HfTi5C4 (P3m1)

The starting structure is that of Ti3C2 (P6_3/mmc), with 1/6 of the Ti replaced by Hf in one ordered arrangement.

Structure relaxed by r2SCAN in our DFT code. Relaxed separately: the hybrid HSE06 (our DFT code) and PBEsol (our DFT code).

Computing times, on virtual CPUs of a shared AMD EPYC server
Method | k-points | One run
r2SCAN (our DFT code) | 11×11×2 | 40 s on 1 CPU
r2SCAN (VASP) | 11×11×2 | not given
PBEsol (our DFT code) | 11×11×2 | 19 s on 1 CPU
r2SCAN+SOC (our DFT code) | 11×11×2 | 89 s on 1 CPU
OFR2 (VASP) | 11×11×2 | not given
HSE06 (our DFT code) | 10×10×2 | 50 s on 4 CPUs
One run is the wall time to compute the 10-atom cell from scratch, at fixed geometry with those k-points, plus any analysis of its bands, orbitals and charges, which differs between methods.

A machine-learned potential finds that this structure, once disturbed, distorts and gains at least 45 meV per atom. The formation energy's elemental references include diamond-cubic C. HSE06 tends to make a metal's bands too wide and its moments too large, so a GGA is often nearer to measurement. The density of states is a broadened average over interpolated bands, and can be 20% or more from the value at the Fermi level itself.

data_HfTi5C4
_symmetry_space_group_name_H-M 'P3m1'
_symmetry_Int_Tables_number 156
_cell_length_a 3.102
_cell_length_b 3.102
_cell_length_c 15.323
_cell_angle_alpha 90
_cell_angle_beta 90
_cell_angle_gamma 120
loop_
_atom_site_label
_atom_site_fract_x
_atom_site_fract_y
_atom_site_fract_z
C1 0.3333 0.6667 0.9103
C2 0 0 0.4188
C3 0.3333 0.6667 0.5877
C4 0 0 0.0776
Ti1 0 0 0.8429
Ti2 0.3333 0.6667 0.3507
Ti3 0 0 0.6556
Ti4 0.6667 0.3333 0.9958
Ti5 0.6667 0.3333 0.503
Hf1 0.3333 0.6667 0.1577

At 0 K, PBEsol finds it unstable, with imaginary vibration at the zone centre (down to 36i cm⁻¹).

Formation energy (eV/atom): r2SCAN gives −0.845, HSE06 gives −0.828, PBEsol gives −0.755
Volume per atom (Å³): r2SCAN gives 12.77, HSE06 gives 12.63, PBEsol gives 12.48
Density of states at E_F (states/eV per atom): r2SCAN gives 0.29, HSE06 gives 0.21, PBEsol gives 0.30
Highest phonon at Γ (cm⁻¹): HSE06 gives 680, PBEsol gives 666

It has no band gap in r2SCAN, and the states at the Fermi level are mainly Ti d. It has none in HSE06 either.